Relaxed structures: Bi2Sb2SeTe5

One point defect at a time was put into Bi2Sb2SeTe5: Te-on-Sb antisite (next to 1 Se and 5 Te); Bi-on-Sb antisite (next to 1 Se and 5 Te). The perfect cell has 30 atoms. Its lattice was held, and the atoms relaxed.

Bi2Sb2SeTe5 (P1), relaxed in r2SCAN+D3(BJ) (VASP):
30
Lattice="7.4586 -4.3036 0.0303 -2.4451 4.3036 10.2696 -7.4586 -8.6072 -0.0303" pbc="T T T"
Te -3.705 -10.76 0.026
Te -0.043 -8.607 0.037
Te -3.705 -6.456 0.026
Te -0.043 -4.303 0.037
Te 3.754 -6.456 0.056
Te 7.416 -4.303 0.067
Bi -5.035 -8.611 1.947
Bi 2.424 -8.611 1.977
Bi 2.424 -4.307 1.977
Sb -1.151 -10.761 2.142
Sb -1.151 -6.458 2.142
Sb -1.151 -2.154 2.142
Se -6.302 -6.457 3.489
Se 1.157 -6.457 3.519
Se 1.157 -2.154 3.519
Te -2.424 -8.609 3.753
Te -2.424 -4.305 3.753
Te 5.034 -4.305 3.783
Te -3.754 -6.454 6.544
Te -7.345 -4.302 6.517
Te 0.113 -4.302 6.547
Te -3.754 -2.15 6.544
Te 0.113 0.002 6.547
Te 3.705 -2.15 6.574
Sb -4.962 -4.3 8.179
Sb 2.497 -4.3 8.209
Sb 2.497 0.003 8.209
Bi -1.165 -6.453 8.34
Bi -1.165 -2.149 8.34
Bi -1.165 2.154 8.34

Bi2Sb2SeTe5 (P1), relaxed in rev-vdW-DF2 (VASP):
30
Lattice="7.5088 -4.3347 0.0241 -2.4694 4.3347 10.0986 -7.5088 -8.6693 -0.0241" pbc="T T T"
Te -0.043 -8.669 0.028
Te -3.726 -6.503 0.039
Te -0.043 -4.334 0.028
Te 3.783 -6.503 0.063
Te 7.466 -4.334 0.052
Te 3.783 -2.168 0.063
Bi -5.066 -8.675 1.986
Bi 2.442 -8.675 2.01
Bi 2.443 -4.34 2.01
Sb -1.168 -10.839 2.111
Sb -1.168 -6.504 2.111
Sb -1.168 -2.169 2.111
Se -6.335 -6.506 3.527
Se 1.174 -6.506 3.551
Se 1.174 -2.172 3.551
Te -2.449 -8.671 3.766
Te -2.449 -4.336 3.766
Te 5.06 -4.336 3.79
Te -7.399 -4.331 6.321
Te 0.11 -4.331 6.345
Te 0.11 0.004 6.345
Te -3.791 -6.5 6.359
Te -3.791 -2.165 6.359
Te 3.717 -2.165 6.383
Sb -4.997 -4.332 8.043
Bi -1.184 -6.497 8.13
Sb 2.511 -4.332 8.067
Bi -1.184 -2.163 8.13
Sb 2.511 0.003 8.067
Bi -1.184 2.172 8.13

A neutral Te-on-Sb antisite (next to 1 Se and 5 Te) in Bi2Sb2SeTe5 (P1), 30-atom cell, relaxed in r2SCAN+D3(BJ) (VASP):
30
Lattice="7.4586 -4.3036 0.0303 -2.4451 4.3036 10.2696 -7.4586 -8.6072 -0.0303" pbc="T T T"
Te -3.69 -10.741 0.017
Te -0.018 -8.622 0.035
Te -3.648 -6.46 0.046
Te 3.752 -6.46 0.029
Te -0.042 -4.303 0.054
Te 7.423 -4.306 0.074
Bi -5.036 -8.609 1.946
Bi 2.457 -8.639 1.947
Bi 2.442 -4.267 1.921
Sb -1.141 -10.771 2.156
Te -1.116 -6.481 2.207
Sb -1.172 -2.15 2.165
Se -6.287 -6.456 3.495
Se 1.134 -6.465 3.496
Se 1.152 -2.166 3.508
Te -2.462 -8.676 3.798
Te 5.025 -4.292 3.787
Te -2.527 -4.191 3.824
Te -7.328 -4.315 6.525
Te 0.106 -4.303 6.542
Te -3.755 -2.147 6.487
Te -3.728 -6.45 6.561
Te 3.723 -2.132 6.551
Te 0.121 -0.002 6.55
Sb -4.973 -4.296 8.156
Sb 2.478 -4.312 8.169
Sb 2.497 -0.009 8.205
Bi -1.172 -2.152 8.336
Bi -1.177 2.146 8.344
Bi -1.191 -6.449 8.35

A neutral Te-on-Sb antisite (next to 1 Se and 5 Te) in Bi2Sb2SeTe5 (P1), 30-atom cell, relaxed in rev-vdW-DF2 (VASP):
30
Lattice="7.5088 -4.3347 0.0241 -2.4694 4.3347 10.0986 -7.5088 -8.6693 -0.0241" pbc="T T T"
Te -3.713 -10.819 0.034
Te -0.024 -8.672 0.041
Te 3.786 -6.516 0.031
Te -0.036 -4.33 0.03
Te -3.671 -6.499 0.071
Te 7.476 -4.331 0.065
Bi -5.067 -8.671 1.997
Bi 2.45 -8.689 1.993
Bi 2.461 -4.316 1.967
Sb -1.169 -10.845 2.122
Sb -1.177 -2.165 2.105
Te -1.167 -6.506 2.167
Se -6.331 -6.499 3.536
Se 1.161 -6.507 3.528
Se 1.17 -2.186 3.534
Te -2.493 -8.742 3.829
Te -2.514 -4.267 3.822
Te 5.053 -4.341 3.79
Te -7.378 -4.331 6.333
Te 0.113 -4.329 6.338
Te -3.787 -2.18 6.297
Te -3.777 -6.495 6.375
Te 3.735 -2.144 6.356
Te 0.118 0.003 6.351
Sb -5.004 -4.33 8.029
Sb 2.5 -4.341 8.033
Bi -1.202 -6.488 8.124
Bi -1.192 -2.169 8.114
Sb 2.509 -0.003 8.074
Bi -1.197 2.162 8.134

A neutral Te-on-Sb antisite (next to 1 Se and 5 Te) in Bi2Sb2SeTe5 (P1), 30-atom cell, relaxed in LDA (CP2K):
30
Lattice="7.4283 -4.2862 0.0206 -2.4469 4.2862 9.8535 -7.4283 -8.5724 -0.0206" pbc="T T T"
Te -3.674 -10.7 0.044
Te -0.021 -8.584 0.034
Te 3.747 -6.441 0.038
Te -0.031 -4.274 0.022
Te -3.641 -6.427 0.078
Te 7.398 -4.282 0.054
Bi 2.429 -4.272 1.949
Bi -5.017 -8.577 1.972
Bi 2.418 -8.582 1.976
Sb -1.154 -10.725 2.074
Te -1.161 -6.435 2.091
Sb -1.159 -2.138 2.057
Se -6.264 -6.427 3.494
Se 1.155 -6.435 3.486
Se 1.158 -2.163 3.49
Te 4.997 -4.293 3.726
Te -2.467 -8.645 3.764
Te -2.481 -4.224 3.753
Te -7.298 -4.282 6.136
Te 0.112 -4.276 6.146
Te -3.752 -2.155 6.121
Te -3.745 -6.419 6.185
Te 3.69 -2.12 6.174
Te 0.114 0.002 6.158
Sb -4.956 -4.284 7.838
Sb 2.467 -4.29 7.843
Bi -1.196 -6.419 7.887
Bi -1.183 -2.144 7.896
Sb 2.476 -0.001 7.876
Bi -1.184 2.141 7.91

A neutral Bi-on-Sb antisite (next to 1 Se and 5 Te) in Bi2Sb2SeTe5 (P1), 30-atom cell, relaxed in r2SCAN+D3(BJ) (VASP):
30
Lattice="7.4586 -4.3036 0.0303 -2.4451 4.3036 10.2696 -7.4586 -8.6072 -0.0303" pbc="T T T"
Te -3.702 -10.756 0.013
Te -0.03 -8.621 0.017
Te -3.718 -6.467 0.019
Te -0.029 -4.287 0.027
Te 3.755 -6.45 0.06
Te 7.417 -4.303 0.052
Bi -5.045 -8.629 1.95
Bi 2.432 -8.588 2.011
Bi 2.439 -4.315 1.991
Sb -1.156 -10.77 2.141
Bi -1.185 -6.462 2.115
Sb -1.158 -2.141 2.138
Se -6.303 -6.459 3.49
Se 1.248 -6.454 3.546
Se 1.15 -2.157 3.521
Te -2.469 -8.679 3.774
Te 5.045 -4.301 3.785
Te -2.46 -4.239 3.781
Te -3.759 -6.453 6.534
Te -7.332 -4.301 6.497
Te 0.117 -4.3 6.543
Te 0.119 0.001 6.543
Te 3.695 -2.165 6.585
Te -3.753 -2.136 6.563
Sb -4.958 -4.292 8.206
Sb 2.495 -4.305 8.229
Sb 2.497 -0.001 8.216
Bi -1.185 -6.467 8.283
Bi -1.166 -2.147 8.336
Bi -1.155 2.169 8.315

A neutral Bi-on-Sb antisite (next to 1 Se and 5 Te) in Bi2Sb2SeTe5 (P1), 30-atom cell, relaxed in rev-vdW-DF2 (VASP):
30
Lattice="7.5088 -4.3347 0.0241 -2.4694 4.3347 10.0986 -7.5088 -8.6693 -0.0241" pbc="T T T"
Te -3.724 -10.834 0.029
Te -0.029 -8.688 0.008
Te -3.746 -6.513 0.029
Te -0.027 -4.313 0.018
Te 7.468 -4.334 0.04
Te 3.783 -6.497 0.07
Bi -5.077 -8.689 1.989
Bi 2.448 -8.658 2.035
Bi 2.456 -4.342 2.023
Sb -1.173 -10.848 2.106
Bi -1.192 -6.507 2.096
Sb -1.174 -2.157 2.107
Se -6.338 -6.508 3.525
Se 1.255 -6.503 3.581
Se 1.168 -2.173 3.553
Te -2.486 -8.733 3.786
Te -2.476 -4.279 3.793
Te 5.07 -4.333 3.793
Te -3.8 -6.501 6.344
Te -7.387 -4.331 6.298
Te 0.114 -4.328 6.343
Te 0.114 0.002 6.343
Te 3.707 -2.181 6.396
Te -3.79 -2.149 6.379
Bi -1.2 -6.511 8.079
Sb -4.995 -4.327 8.057
Sb 2.508 -4.335 8.089
Bi -1.185 -2.161 8.13
Sb 2.511 0 8.071
Bi -1.175 2.184 8.109

A neutral Bi-on-Sb antisite (next to 1 Se and 5 Te) in Bi2Sb2SeTe5 (P1), 30-atom cell, relaxed in LDA (CP2K):
30
Lattice="7.4283 -4.2862 0.0206 -2.4469 4.2862 9.8535 -7.4283 -8.5724 -0.0206" pbc="T T T"
Te -3.683 -10.713 0.039
Te -0.032 -8.595 0.002
Te -3.707 -6.44 0.036
Te -0.029 -4.262 0.012
Te 7.385 -4.285 0.034
Te 3.744 -6.425 0.074
Bi -5.026 -8.589 1.961
Bi 2.417 -8.562 1.998
Bi 2.424 -4.292 1.989
Sb -1.155 -10.725 2.063
Bi -1.172 -6.434 2.053
Sb -1.155 -2.134 2.064
Se -6.268 -6.436 3.482
Se 1.239 -6.432 3.534
Se 1.157 -2.15 3.506
Te -2.458 -8.629 3.722
Te 5.011 -4.285 3.725
Te -2.451 -4.238 3.728
Te -7.312 -4.283 6.107
Te 0.108 -4.279 6.15
Te -3.761 -6.428 6.159
Te 3.664 -2.155 6.208
Te -3.753 -2.124 6.194
Te 0.108 0.002 6.15
Bi -1.186 -6.439 7.864
Sb -4.946 -4.279 7.855
Sb 2.477 -4.286 7.885
Bi -1.175 -2.138 7.915
Sb 2.48 0.001 7.868
Bi -1.164 2.159 7.893
